Relaxed structures: LiTlTiF6

In LiTlTiF6, every Ti atom was replaced by Ge, Zr, Mo or Hf. Each began in the structure of LiTlTiF6, and the atoms and the lattice relaxed within its symmetry.

LiTlTiF6 (P312), relaxed in PBEsol:
{"group": "P312", "cell": {"a": 5.252, "c": 5.947}, "sites": [["F", "6l", 0.3562, 0.0623, 0.8194], ["Li", "1a", 0, 0, 0], ["Ti", "1e", "2/3", "1/3", 0], ["Tl", "1d", "1/3", "2/3", 0.5]]}

LiTlTiF6 (P312), relaxed in r2SCAN+rVV10:
{"group": "P312", "cell": {"a": 5.173, "c": 5.968}, "sites": [["F", "6l", 0.3518, 0.0587, 0.82], ["Li", "1a", 0, 0, 0], ["Ti", "1e", "2/3", "1/3", 0], ["Tl", "1d", "1/3", "2/3", 0.5]]}

LiTlTiF6 (P312), relaxed in HSE06:
{"group": "P312", "cell": {"a": 5.279, "c": 6.12}, "sites": [["F", "6l", 0.3587, 0.0644, 0.8252], ["Li", "1a", 0, 0, 0], ["Ti", "1e", "2/3", "1/3", 0], ["Tl", "1d", "1/3", "2/3", 0.5]]}

LiTlGeF6 (P312), relaxed in r2SCAN+rVV10:
{"group": "P312", "cell": {"a": 5.079, "c": 6.04}, "sites": [["F", "6l", 0.3631, 0.0555, 0.8291], ["Ge", "1e", "2/3", "1/3", 0], ["Li", "1a", 0, 0, 0], ["Tl", "1d", "1/3", "2/3", 0.5]]}

LiTlZrF6 (P312), relaxed in PBEsol:
{"group": "P312", "cell": {"a": 5.441, "c": 5.981}, "sites": [["F", "6l", 0.3394, 0.0533, 0.8115], ["Li", "1a", 0, 0, 0], ["Tl", "1d", "1/3", "2/3", 0.5], ["Zr", "1e", "2/3", "1/3", 0]]}

LiTlZrF6 (P312), relaxed in r2SCAN+rVV10:
{"group": "P312", "cell": {"a": 5.377, "c": 5.971}, "sites": [["F", "6l", 0.3346, 0.0503, 0.8111], ["Li", "1a", 0, 0, 0], ["Tl", "1d", "1/3", "2/3", 0.5], ["Zr", "1e", "2/3", "1/3", 0]]}

LiTlZrF6 (P312), relaxed in HSE06:
{"group": "P312", "cell": {"a": 5.475, "c": 6.159}, "sites": [["F", "6l", 0.3415, 0.0556, 0.8172], ["Li", "1a", 0, 0, 0], ["Tl", "1d", "1/3", "2/3", 0.5], ["Zr", "1e", "2/3", "1/3", 0]]}

LiTlMoF6 (P312), spin-polarized, relaxed in PBEsol:
{"group": "P312", "cell": {"a": 5.354, "c": 5.987}, "sites": [["F", "6l", 0.3462, 0.0467, 0.819], ["Li", "1a", 0, 0, 0], ["Mo", "1e", "2/3", "1/3", 0], ["Tl", "1d", "1/3", "2/3", 0.5]]}

LiTlMoF6 (P312), spin-polarized, relaxed in r2SCAN+rVV10:
{"group": "P312", "cell": {"a": 5.275, "c": 5.995}, "sites": [["F", "6l", 0.3404, 0.0428, 0.819], ["Li", "1a", 0, 0, 0], ["Mo", "1e", "2/3", "1/3", 0], ["Tl", "1d", "1/3", "2/3", 0.5]]}

LiTlHfF6 (P312), relaxed in PBEsol:
{"group": "P312", "cell": {"a": 5.429, "c": 5.989}, "sites": [["F", "6l", 0.3407, 0.0536, 0.8122], ["Hf", "1e", "2/3", "1/3", 0], ["Li", "1a", 0, 0, 0], ["Tl", "1d", "1/3", "2/3", 0.5]]}

LiTlHfF6 (P312), relaxed in r2SCAN+rVV10:
{"group": "P312", "cell": {"a": 5.356, "c": 5.984}, "sites": [["F", "6l", 0.3363, 0.0505, 0.8122], ["Hf", "1e", "2/3", "1/3", 0], ["Li", "1a", 0, 0, 0], ["Tl", "1d", "1/3", "2/3", 0.5]]}

LiTlHfF6 (P312), relaxed in HSE06:
{"group": "P312", "cell": {"a": 5.466, "c": 6.164}, "sites": [["F", "6l", 0.3424, 0.0555, 0.8176], ["Hf", "1e", "2/3", "1/3", 0], ["Li", "1a", 0, 0, 0], ["Tl", "1d", "1/3", "2/3", 0.5]]}

LiTlZrF6 (P312), held on the lattice of LiTlTiF6, relaxed in r2SCAN:
{"group": "P312", "cell": {"a": 5.214, "c": 6.027}, "sites": [["F", "6l", 0.3284, 0.0416, 0.8119], ["Li", "1a", 0, 0, 0], ["Tl", "1d", "1/3", "2/3", 0.5], ["Zr", "1e", "2/3", "1/3", 0]]}

LiTlZrF6 (P312), held on the lattice of LiTlTiF6, relaxed in PBEsol:
{"group": "P312", "cell": {"a": 5.252, "c": 5.947}, "sites": [["F", "6l", 0.3311, 0.0455, 0.8092], ["Li", "1a", 0, 0, 0], ["Tl", "1d", "1/3", "2/3", 0.5], ["Zr", "1e", "2/3", "1/3", 0]]}

LiTlZrF6 (P312), held on the lattice of LiTlTiF6, relaxed in r2SCAN+rVV10:
{"group": "P312", "cell": {"a": 5.173, "c": 5.968}, "sites": [["F", "6l", 0.3262, 0.04, 0.8101], ["Li", "1a", 0, 0, 0], ["Tl", "1d", "1/3", "2/3", 0.5], ["Zr", "1e", "2/3", "1/3", 0]]}

LiTlZrF6 (P312), held on the lattice of LiTlTiF6, relaxed in HSE06:
{"group": "P312", "cell": {"a": 5.28, "c": 6.122}, "sites": [["F", "6l", 0.3332, 0.0463, 0.8152], ["Li", "1a", 0, 0, 0], ["Tl", "1d", "1/3", "2/3", 0.5], ["Zr", "1e", "2/3", "1/3", 0]]}
